Crystal record: OsFeNi4 (Pmmm)

OsFeNi4 was modelled from RuFeIr4 (Pmmm) by replacing Ir by Ni, then replacing Ru by Os.

PBEsol: plane-wave DFT (VASP), gave the structure
MACE-MPA-0: machine-learned potential, relaxed for itself
r2SCAN: meta-GGA DFT (VASP), at the PBEsol geometry

Computing times, on virtual CPUs of a shared Intel Xeon server
Method | k-points | One run
PBEsol (VASP) | 14×10×5 | not given
r2SCAN (VASP) | 14×10×5 | not given
MACE-MPA-0 | n/a | under 1 s on 1 CPU
PBEsol+DMFT (w2dynamics) | 16×12×6 | 16 min on 8 CPUs
One run is the wall time to compute the 6-atom cell from scratch, at fixed geometry with those k-points, plus any analysis of its bands, orbitals and charges, which differs between methods. DMFT's k-points and times are for primitive cells, which can have fewer atoms, and one run covers its bands and all the iterations of its loop.

The density of states is a broadened average over interpolated bands, and can be 20% or more from the value at the Fermi level itself. Bulk OsFeNi4 was computed with parallel spins. At its relaxed geometry under PBEsol, the lower of two antiparallel starts ends within 15 meV per magnetic atom, so the true order is left open.

The crystal is orthorhombic (Pmmm). Its primitive cell in extended XYZ format, in Å:
6
Lattice="2.5216 0 0 0 3.5617 0 0 0 7.4557" pbc="T T T"
Fe 0 0 0
Os 1.261 1.781 3.728
Ni 0 0 2.465
Ni 0 0 4.991
Ni 1.261 1.781 1.218
Ni 1.261 1.781 6.238

At 0 K, MACE-MPA-0 finds no imaginary vibration in a supercell of 48 atoms. In PBEsol it is unstable against its elements.

Property | PBEsol | MACE-MPA-0 | r2SCAN
Formation energy (eV/atom) | 0.026 | 0.016 | n/a
Spin moment per atom (μB) | 0.64 | n/a | 0.77
Volume per atom (Å³) | 11.16 | 11.71 | n/a
Bulk modulus (GPa) | n/a | 240 | n/a
Density of states at E_F (states/eV per atom) | 0.91 | n/a | 0.79

It has no band gap in PBEsol, and the states at the Fermi level are mainly Ni d and Os d. Dynamical mean-field theory (PBEsol+DMFT in w2dynamics; U = 6.6 eV and J = 0.82 eV on Fe d; U = 8.5 eV and J = 0.93 eV on Ni d) describes the paramagnet at 600 K. Such results depend on U and J. The paramagnet is a bad metal, in which d electrons of Fe scatter too strongly to form quasiparticles, so it has no mass enhancement. It has unscreened d moments of up to 2.4 μB.